Tetragonal BaSrHfSnO6 from first principles

BaSrHfSnO6 was modelled from BaSrHfZrO6 (F-43m) by rearranging the Zr and Hf atoms into a pattern of space group P4/nmm, then replacing Zr by Sn.

The geometry is from PBEsol (420 eV cutoff) under symmetry constraints. Single-point runs followed with the hybrid r2SCAN0. Values from the machine-learned potential SevenNet-0 and r2SCAN follow a separate relaxation.

Computing times, on virtual CPUs of a shared Intel Xeon (Granite Rapids) server
Method | k-points | One run
PBEsol | 4×4×3 | 49 s on 1 CPU
r2SCAN | 4×4×3 | 95 s on 1 CPU
r2SCAN0 | 2×2×2 | 8.4 min on 2 CPUs
SevenNet-0 | n/a | under 1 s on 1 CPU
One run is the wall time to compute the 20-atom cell from scratch, at fixed geometry with those k-points, plus any analysis of its bands, orbitals and charges, which differs between methods.

A machine-learned potential finds that this structure, once disturbed, distorts and gains at least 9 meV per atom.

The crystal is tetragonal, P4/nmm (No. 129, origin choice 1), with a = 5.830 Å, c = 8.183 Å. Its sites are O 4f (0, 0, 0.252), 4e (1/4, 1/4, 1/2), 4d (1/4, 1/4, 0); Sr 2c (1/2, 0, 0.254); Sn 2b (0, 0, 1/2); Hf 2a (0, 0, 0); Ba 2c (0, 1/2, 0.252). Hf has 6 O at 2.06 Å; Sn has 6 O at 2.03 to 2.06 Å.

At 0 K, PBEsol finds it unstable, with imaginary vibration at the zone centre (down to 136i cm⁻¹).

Property | PBEsol | r2SCAN0 | SevenNet-0 | r2SCAN
Band gap (eV) | 2.56 | 5.49 | n/a | 3.25
Formation energy (eV/atom) | −2.853 | n/a | −2.824 | −3.049
Volume per atom (Å³) | 13.91 | n/a | 14.41 | 14.02
Bulk modulus (GPa) | 163 | n/a | 151 | 168
Harmonic-mean electron mass (m_e) | 0.311 | n/a | n/a | 0.329
Harmonic-mean hole mass (m_e) | n/a | n/a | n/a | 1.43
Shear modulus (GPa) | 100 | n/a | 90 | 105

In PBEsol the gap is direct; the valence edge is mainly O p.